Relaxed structures: InGa3AlSb5

One point defect at a time was put into InGa3AlSb5: Ga vacancy (site 1 of 3); Sb vacancy (site 3 of 5); Al-on-Sb antisite (site 5 of 5). The perfect cell has 30 atoms. Its lattice was held, and the atoms relaxed.

A neutral Ga vacancy (site 1 of 3) in InGa3AlSb5 (Imm2), 30-atom cell, relaxed in PBE (VASP):
29
Lattice="4.4706 4.4688 0 4.4706 -8.9377 0 2.2353 2.2344 -15.69" pbc="T T T"
Sb 9.189 -2.23 -14.622
Sb 4.223 2.23 -14.622
Sb 4.471 -2.234 -14.251
In 4.471 4.469 -12.776
In 8.958 -0.141 -12.664
In 4.454 0.141 -12.664
Sb 6.733 -4.466 -10.89
Sb 6.706 0 -10.883
Sb 6.679 4.466 -10.89
Ga 6.691 -2.233 -9.335
Ga 2.235 2.234 -9.336
Ga 6.72 2.233 -9.335
Sb 8.933 -2.229 -7.759
Sb 4.479 2.229 -7.759
Sb 4.471 -2.234 -7.747
Al 4.472 -4.469 -6.187
Al 4.469 0 -6.187
Al 4.471 4.469 -6.189
Sb 6.7 -4.5 -4.615
Sb 2.242 0.031 -4.615
Sb 6.706 0 -4.621
Ga 6.758 -2.261 -3.081
Ga 2.183 -2.207 -3.081
Ga 2.235 2.234 -2.956
Sb 4.471 -2.234 -1.632
Sb 4.434 -6.857 -1.405
Sb 4.507 2.388 -1.405
Ga 4.495 -4.493 -0.091
Ga 4.446 0.024 -0.091

A neutral Sb vacancy (site 3 of 5) in InGa3AlSb5 (Imm2), 30-atom cell, relaxed in PBE (VASP):
29
Lattice="4.4706 4.4688 0 4.4706 -8.9377 0 2.2353 2.2344 -15.69" pbc="T T T"
Sb 4.426 2.253 -14.271
Sb 4.452 -2.311 -14.245
Sb 8.899 -2.275 -14.25
In 4.407 -0.025 -12.575
In 8.881 -4.491 -12.452
In 9.103 -0.084 -12.444
Sb 6.704 -0.156 -10.875
Sb 6.704 4.532 -10.716
Sb 6.798 -4.764 -10.543
Ga 7.171 2.148 -9.67
Ga 6.761 -2.369 -9.298
Ga 2.809 1.921 -8.681
Sb 9.051 -2.18 -7.833
Sb 4.515 -2.151 -7.734
Al 4.195 0.37 -6.642
Al 4.321 -4.437 -6.271
Al 8.793 -3.966 -5.906
Sb 6.442 0.096 -4.919
Sb 2.202 0.012 -4.761
Sb 6.509 -4.458 -4.656
Ga 2.154 -2.257 -3.239
Ga 6.577 -2.107 -3.247
Ga 6.637 -6.721 -3.139
Sb 4.361 -6.678 -1.676
Sb 4.376 -2.225 -1.67
Sb 4.43 2.24 -1.643
Ga 4.429 -4.457 -0.109
Ga 8.877 -4.456 -0.116
Ga 4.432 -0.016 -0.096

A neutral Al-on-Sb antisite (site 5 of 5) in InGa3AlSb5 (Imm2), 30-atom cell, relaxed in PBE (VASP):
30
Lattice="4.4706 4.4688 0 4.4706 -8.9377 0 2.2353 2.2344 -15.69" pbc="T T T"
Sb 4.471 2.234 -14.396
Sb 4.437 -2.234 -14.337
Sb 8.975 -2.235 -14.337
In 4.476 0.015 -12.595
In 8.941 0 -12.566
In 4.465 4.453 -12.595
Sb 6.712 -4.469 -10.822
Sb 6.699 0 -10.822
Sb 6.706 4.469 -10.833
Ga 6.706 -2.234 -9.289
Ga 2.237 2.231 -9.295
Ga 6.704 2.238 -9.295
Sb 4.468 -2.234 -7.744
Sb 8.943 -2.235 -7.744
Sb 4.471 2.234 -7.739
Al 4.471 -4.469 -6.207
Al 4.462 -0.001 -6.193
Al 4.479 4.47 -6.193
Sb 6.709 -4.5 -4.662
Sb 6.702 0.032 -4.662
Sb 2.235 0 -4.625
Ga 6.706 -2.234 -3.192
Ga 2.165 -2.235 -3.04
Ga 2.306 2.235 -3.04
Al 4.471 2.234 -1.655
Sb 4.459 -6.693 -1.648
Sb 4.482 -2.245 -1.648
Ga 4.476 0.071 -0.268
Ga 4.465 4.398 -0.268
Ga 4.471 -4.469 -0.102
